Magnetic moments of Gd3Pd6Ni2Ga (P63/mmc)

The starting structure is that of Tm3Ni8Al (P63/mmc), with Tm replaced by Gd, Al replaced by Ga, and the Ni on one of its sites replaced by Pd.

Method
VASP relaxed the atoms and the lattice in PBE+U, with PBE PAW potentials (Ni_pv, Ga_d, Pd, Gd), a 520 eV cutoff, Gaussian smearing of 0.1 eV, U = 6 eV on Gd f and 6×6×2 k-points along the computed cell's own vectors. The spins are collinear and spin–orbit coupling is left out, so no moment has an orbital part. An atom's moment is the part within a sphere round it, so the atoms' moments needn't add up to the cell's. In a test, a search of spin orders like the one below ended with antiparallel spins for three in four known antiferromagnets, and with parallel ones for seven in eight ferromagnets.

Computing times, on virtual CPUs of a shared Intel Xeon server
Method | k-points | Work | Runs | Total CPU time
PBE+U (VASP) | 6×6×2 | 1 cell of 24 atoms, relaxed | 4 | 60 h
A total includes any relaxation, mostly from another method's geometry, and further runs for band edges, spin states, other properties or references, whose cells and meshes can differ.

The PBE+U formation energy is against the pure elements, each relaxed by the same method, and has no fitted corrections. In a test on known compounds, such values lay typically 0.05 eV per atom from measured enthalpies, and over 0.18 in one case of ten. It doesn't show whether the crystal is stable against other compounds.

Results
Net spin moment of the 24-atom cell: PBE+U gives 42.85 μB
Formation energy: PBE+U gives −0.658 eV/atom
Volume: PBE+U gives 17.87 Å³ per atom

In PBE+U the state given has antiparallel spins that don't cancel, and no gap or one of under 0.1 eV. Its spins started with sizes of 1.5 μB on Ni and 7 μB on Gd. The crystal was first relaxed from a start with the spin of Gd opposed to those of the 3d metals, and two other patterns of signs were then tried at that geometry. The first state is the one given. The nearest other had antiparallel spins that cancel, and lay 12 meV per atom of Gd above it. An order that wasn't tried may lie lower. The relaxation kept the symmetry of the atoms and their starting spins. Any distortions of under 0.02 Å were then averaged out.

Structure
The crystal is hexagonal (P63/mmc). Its 24-atom cell in POSCAR format:
Gd3Pd6Ni2Ga
1.0
5.4564 0 0
-2.7282 4.7254 0
0 0 16.6319
Ni Ga Pd Gd
4 2 12 6
Direct
0 0 0.75
0 0 0.25
0 0 0
0 0 0.5
0.6667 0.3333 0.75
0.3333 0.6667 0.25
0.8343 0.6686 0.8742
0.3314 0.1657 0.8742
0.8343 0.1657 0.8742
0.1657 0.3314 0.1258
0.6686 0.8343 0.1258
0.1657 0.8343 0.1258
0.1657 0.3314 0.3742
0.6686 0.8343 0.3742
0.1657 0.8343 0.3742
0.8343 0.6686 0.6258
0.3314 0.1657 0.6258
0.8343 0.1657 0.6258
0.6667 0.3333 0.4601
0.3333 0.6667 0.5399
0.3333 0.6667 0.9601
0.6667 0.3333 0.0399
0.6667 0.3333 0.25
0.3333 0.6667 0.75

Spin moments in μB, in the same order of atoms:
PBE+U: −0.21 −0.21 −0.15 −0.15 0.00 0.00 −0.03 −0.03 −0.03 −0.03 −0.03 −0.03 −0.03 −0.03 −0.03 −0.03 −0.03 −0.03 6.94 6.94 6.94 6.94 6.95 6.95